Relaxed structures: WAl5

The amount of Co in WAl5 was varied, by putting it in place of one W atom in cells of 48 and 24 atoms. In each cell the atoms and the lattice relaxed.

WAl5 (P6322), relaxed in LDA+SOC (our DFT code):
{"group": "P6_322", "cell": {"a": 4.837, "c": 8.761}, "sites": [["Al", "2b", 0, 0, 0.25], ["Al", "2d", "1/3", "2/3", 0.75], ["Al", "6g", 0, 0.3385, 0.5], ["W", "2c", "1/3", "2/3", 0.25]]}

WAl5 (P6322), relaxed in HSEsol (our DFT code):
{"group": "P6_322", "cell": {"a": 4.854, "c": 8.795}, "sites": [["Al", "2b", 0, 0, 0.25], ["Al", "2d", "1/3", "2/3", 0.75], ["Al", "6g", 0, 0.3385, 0.5], ["W", "2c", "1/3", "2/3", 0.25]]}

Co substituting for W in WAl5 (P6322), 12.5% Co, relaxed in r2SCAN (our DFT code):
{"group": "P312", "cell": {"a": 9.705, "c": 8.826}, "sites": [["Al", "1a", 0, 0, 0], ["Al", "1d", "1/3", "2/3", 0.5], ["Al", "1e", "2/3", "1/3", 0], ["Al", "1f", "2/3", "1/3", 0.5], ["Al", "3j", 0.0004, 0.5002, 0], ["Al", "3j", 0.1671, 0.3342, 0], ["Al", "3k", 0.1675, 0.335, 0.5], ["Al", "3k", 0.3328, 0.1664, 0.5], ["Al", "6l", 0.1673, 0.0028, 0.2498], ["Al", "6l", 0.1693, 0.5066, 0.2476], ["Al", "6l", 0.3361, 0.0012, 0.7507], ["Al", "6l", 0.4977, 0.1643, 0.2496], ["Co", "1c", "1/3", "2/3", 0], ["W", "1b", 0, 0, 0.5], ["W", "3j", 0.3318, 0.1659, 0], ["W", "3k", 0.5012, 0.0024, 0.5]]}

Co substituting for W in WAl5 (P6322), 12.5% Co, relaxed in PBEsol (VASP):
{"group": "P312", "cell": {"a": 9.722, "c": 8.828}, "sites": [["Al", "1b", 0, 0, 0.5], ["Al", "1c", "1/3", "2/3", 0], ["Al", "1e", "2/3", "1/3", 0], ["Al", "1f", "2/3", "1/3", 0.5], ["Al", "3j", 0.1675, 0.3351, 0], ["Al", "3j", 0.3329, 0.1664, 0], ["Al", "3k", 0.1668, 0.3336, 0.5], ["Al", "3k", 0.5, 0.0001, 0.5], ["Al", "6l", 0.1674, 0.0036, 0.75], ["Al", "6l", 0.1693, 0.5068, 0.7475], ["Al", "6l", 0.3366, 0.0013, 0.2507], ["Al", "6l", 0.4972, 0.1639, 0.7496], ["Co", "1d", "1/3", "2/3", 0.5], ["W", "1a", 0, 0, 0], ["W", "3j", 0.5012, 0.0025, 0], ["W", "3k", 0.3317, 0.1658, 0.5]]}

Co substituting for W in WAl5 (P6322), 12.5% Co, relaxed in LDA+SOC (our DFT code):
{"group": "P312", "cell": {"a": 9.646, "c": 8.751}, "sites": [["Al", "1b", 0, 0, 0.5], ["Al", "1c", "1/3", "2/3", 0], ["Al", "1e", "2/3", "1/3", 0], ["Al", "1f", "2/3", "1/3", 0.5], ["Al", "3j", 0.1676, 0.3351, 0], ["Al", "3j", 0.3329, 0.1664, 0], ["Al", "3k", 0.0001, 0.5001, 0.5], ["Al", "3k", 0.1669, 0.3338, 0.5], ["Al", "6l", 0.1674, 0.0036, 0.75], ["Al", "6l", 0.1694, 0.5071, 0.7472], ["Al", "6l", 0.3367, 0.0015, 0.2507], ["Al", "6l", 0.4971, 0.1637, 0.7496], ["Co", "1d", "1/3", "2/3", 0.5], ["W", "1a", 0, 0, 0], ["W", "3j", 0.5012, 0.0024, 0], ["W", "3k", 0.3317, 0.1658, 0.5]]}

Co substituting for W in WAl5 (P6322), 12.5% Co, relaxed in r2SCAN+rVV10 (our DFT code):
{"group": "P312", "cell": {"a": 9.691, "c": 8.816}, "sites": [["Al", "1b", 0, 0, 0.5], ["Al", "1c", "1/3", "2/3", 0], ["Al", "1e", "2/3", "1/3", 0], ["Al", "1f", "2/3", "1/3", 0.5], ["Al", "3j", 0.1662, 0.3324, 0], ["Al", "3j", 0.3329, 0.1665, 0], ["Al", "3k", 0.0005, 0.5003, 0.5], ["Al", "3k", 0.1659, 0.3317, 0.5], ["Al", "6l", 0.164, 0.0038, 0.7524], ["Al", "6l", 0.166, 0.502, 0.7502], ["Al", "6l", 0.3345, 0.0027, 0.2493], ["Al", "6l", 0.4977, 0.1644, 0.7504], ["Co", "1a", 0, 0, 0], ["W", "1d", "1/3", "2/3", 0.5], ["W", "3j", 0.0016, 0.5008, 0], ["W", "3k", 0.3357, 0.1678, 0.5]]}

Co substituting for W in WAl5 (P6322), 12.5% Co, relaxed in HSE06 (our DFT code):
{"group": "P312", "cell": {"a": 9.729, "c": 8.824}, "sites": [["Al", "1b", 0, 0, 0.5], ["Al", "1c", "1/3", "2/3", 0], ["Al", "1e", "2/3", "1/3", 0], ["Al", "1f", "2/3", "1/3", 0.5], ["Al", "3j", 0.1675, 0.335, 0], ["Al", "3j", 0.333, 0.1665, 0], ["Al", "3k", 0.0001, 0.5001, 0.5], ["Al", "3k", 0.1666, 0.3333, 0.5], ["Al", "6l", 0.1676, 0.0042, 0.7498], ["Al", "6l", 0.1692, 0.5071, 0.7477], ["Al", "6l", 0.337, 0.0011, 0.2511], ["Al", "6l", 0.4972, 0.1639, 0.7494], ["Co", "1d", "1/3", "2/3", 0.5], ["W", "1a", 0, 0, 0], ["W", "3j", 0.5015, 0.0031, 0], ["W", "3k", 0.3314, 0.1657, 0.5]]}

Co substituting for W in WAl5 (P6322), 12.5% Co, relaxed in HSEsol (our DFT code):
{"group": "P312", "cell": {"a": 9.681, "c": 8.784}, "sites": [["Al", "1b", 0, 0, 0.5], ["Al", "1c", "1/3", "2/3", 0], ["Al", "1d", "1/3", "2/3", 0.5], ["Al", "1e", "2/3", "1/3", 0], ["Al", "3j", 0.1666, 0.3331, 0], ["Al", "3j", 0.3331, 0.1665, 0], ["Al", "3k", 0.3317, 0.1658, 0.5], ["Al", "3k", 0.5002, 0.0004, 0.5], ["Al", "6l", 0.0037, 0.3346, 0.7511], ["Al", "6l", 0.0046, 0.164, 0.2476], ["Al", "6l", 0.1639, 0.4972, 0.2494], ["Al", "6l", 0.5031, 0.1658, 0.2498], ["Co", "1a", 0, 0, 0], ["W", "1f", "2/3", "1/3", 0.5], ["W", "3j", 0.501, 0.0019, 0], ["W", "3k", 0.1682, 0.3363, 0.5]]}

Co substituting for W in WAl5 (P6322), 25% Co, relaxed in r2SCAN (our DFT code):
{"group": "P312", "cell": {"a": 4.843, "c": 17.62}, "sites": [["Al", "1a", 0, 0, 0], ["Al", "1b", 0, 0, 0.5], ["Al", "1e", "2/3", "1/3", 0], ["Al", "1f", "2/3", "1/3", 0.5], ["Al", "2g", 0, 0, 0.2507], ["Al", "2h", "1/3", "2/3", 0.2481], ["Al", "6l", 0.0036, 0.3455, 0.1227], ["Al", "6l", 0.3384, 0.0003, 0.6253], ["Co", "1c", "1/3", "2/3", 0], ["W", "1d", "1/3", "2/3", 0.5], ["W", "2i", "2/3", "1/3", 0.249]]}

Co substituting for W in WAl5 (P6322), 25% Co, relaxed in PBEsol (VASP):
{"group": "P312", "cell": {"a": 4.852, "c": 17.623}, "sites": [["Al", "1a", 0, 0, 0], ["Al", "1b", 0, 0, 0.5], ["Al", "1e", "2/3", "1/3", 0], ["Al", "1f", "2/3", "1/3", 0.5], ["Al", "2g", 0, 0, 0.2508], ["Al", "2h", "1/3", "2/3", 0.2482], ["Al", "6l", 0.0032, 0.346, 0.1227], ["Al", "6l", 0.3394, 0.0003, 0.6253], ["Co", "1c", "1/3", "2/3", 0], ["W", "1d", "1/3", "2/3", 0.5], ["W", "2i", "2/3", "1/3", 0.2491]]}

Co substituting for W in WAl5 (P6322), 25% Co, relaxed in LDA+SOC (our DFT code):
{"group": "P312", "cell": {"a": 4.814, "c": 17.462}, "sites": [["Al", "1a", 0, 0, 0], ["Al", "1b", 0, 0, 0.5], ["Al", "1e", "2/3", "1/3", 0], ["Al", "1f", "2/3", "1/3", 0.5], ["Al", "2g", 0, 0, 0.2506], ["Al", "2h", "1/3", "2/3", 0.248], ["Al", "6l", 0.0036, 0.3467, 0.1224], ["Al", "6l", 0.3396, 0.0004, 0.6254], ["Co", "1c", "1/3", "2/3", 0], ["W", "1d", "1/3", "2/3", 0.5], ["W", "2i", "2/3", "1/3", 0.2488]]}

Co substituting for W in WAl5 (P6322), 25% Co, relaxed in r2SCAN+rVV10 (our DFT code):
{"group": "P312", "cell": {"a": 4.835, "c": 17.6}, "sites": [["Al", "1a", 0, 0, 0], ["Al", "1b", 0, 0, 0.5], ["Al", "1e", "2/3", "1/3", 0], ["Al", "1f", "2/3", "1/3", 0.5], ["Al", "2g", 0, 0, 0.2507], ["Al", "2h", "1/3", "2/3", 0.2481], ["Al", "6l", 0.0037, 0.3454, 0.1227], ["Al", "6l", 0.3383, 0.0003, 0.6253], ["Co", "1c", "1/3", "2/3", 0], ["W", "1d", "1/3", "2/3", 0.5], ["W", "2i", "2/3", "1/3", 0.249]]}

Co substituting for W in WAl5 (P6322), 25% Co, relaxed in HSE06 (our DFT code):
{"group": "P312", "cell": {"a": 4.855, "c": 17.609}, "sites": [["Al", "1a", 0, 0, 0], ["Al", "1b", 0, 0, 0.5], ["Al", "1e", "2/3", "1/3", 0], ["Al", "1f", "2/3", "1/3", 0.5], ["Al", "2g", 0, 0, 0.2512], ["Al", "2h", "1/3", "2/3", 0.248], ["Al", "6l", 0.0032, 0.3465, 0.1226], ["Al", "6l", 0.34, 0.0003, 0.6252], ["Co", "1c", "1/3", "2/3", 0], ["W", "1d", "1/3", "2/3", 0.5], ["W", "2i", "2/3", "1/3", 0.2491]]}

Co substituting for W in WAl5 (P6322), 25% Co, relaxed in HSEsol (our DFT code):
{"group": "P312", "cell": {"a": 4.831, "c": 17.525}, "sites": [["Al", "1a", 0, 0, 0], ["Al", "1b", 0, 0, 0.5], ["Al", "1e", "2/3", "1/3", 0], ["Al", "1f", "2/3", "1/3", 0.5], ["Al", "2g", 0, 0, 0.2511], ["Al", "2h", "1/3", "2/3", 0.2479], ["Al", "6l", 0.0036, 0.3469, 0.1225], ["Al", "6l", 0.3399, 0.0004, 0.6253], ["Co", "1c", "1/3", "2/3", 0], ["W", "1d", "1/3", "2/3", 0.5], ["W", "2i", "2/3", "1/3", 0.2489]]}
